Tetragonal Cu9Zn2Ge from first principles

The starting structure is a calculated one from the Alexandria database (agm005833264).

How was it computed?
r2SCAN: meta-GGA DFT (our DFT code), gave the structure
HSE06: hybrid DFT (our DFT code), relaxed for itself
PBEsol: plane-wave DFT (our DFT code), relaxed for itself
MACE-MPA-0: machine-learned potential, relaxed for itself

Computing times, on virtual CPUs of a shared AMD EPYC server
Method | k-points | One run
r2SCAN (our DFT code) | 8×8×3 | 60 s on 1 CPU
PBEsol (our DFT code) | 8×8×3 | 33 s on 1 CPU
r2SCAN+SOC (our DFT code) | 8×8×3 | 2.3 min on 2 CPUs
MS0 (VASP) | 8×8×3 | not given
HSE06 (our DFT code) | 8×8×3 | 1.7 min on 8 CPUs
HISS (our DFT code) | 8×8×3 | 41 s on 8 CPUs
MACE-MPA-0 | n/a | under 1 s on 1 CPU
One run is the wall time to compute the 12-atom cell from scratch, at fixed geometry with those k-points, plus any analysis of its bands, orbitals and charges, which differs between methods.

r2SCAN: This metal's shear constants change too much with the k-mesh or smearing to give. HSE06 tends to make a metal's bands too wide and its moments too large, so a GGA is often nearer to measurement. The density of states is a broadened average over interpolated bands, and can be 20% or more from the value at the Fermi level itself.

What does the calculation predict?
Property | Method and value
Formation energy (eV/atom) | r2SCAN gives −0.039, HSE06 gives −0.060, PBEsol gives −0.056, MACE-MPA-0 gives −0.045
Volume per atom (Å³) | r2SCAN gives 12.05, HSE06 gives 12.55, PBEsol gives 11.91, MACE-MPA-0 gives 12.55
Bulk modulus (GPa) | r2SCAN gives 148, HSE06 gives 121, PBEsol gives 152, MACE-MPA-0 gives 120
Density of states within 0.4 eV of E_F (states/eV per atom) | r2SCAN gives 0.26, HSE06 gives 0.20, PBEsol gives 0.28
Highest phonon at Γ (cm⁻¹) | HSE06 gives 221, PBEsol gives 241, MACE-MPA-0 gives 215

It has no band gap in r2SCAN. It has none in HSE06 or HISS either.

What is known of its stability?
At 0 K, PBEsol finds no imaginary vibration at the zone centre.

Where are the atoms?
The crystal is tetragonal, P4/mmm (No. 123), with a = 3.703 Å, c = 10.549 Å. Its sites are Cu 1a (0, 0, 0), 2e (0, 1/2, 1/2), 2g (0, 0, 0.3340), 4i (0, 1/2, 0.1676); Zn 2h (1/2, 1/2, 0.3343); Ge 1c (1/2, 1/2, 0).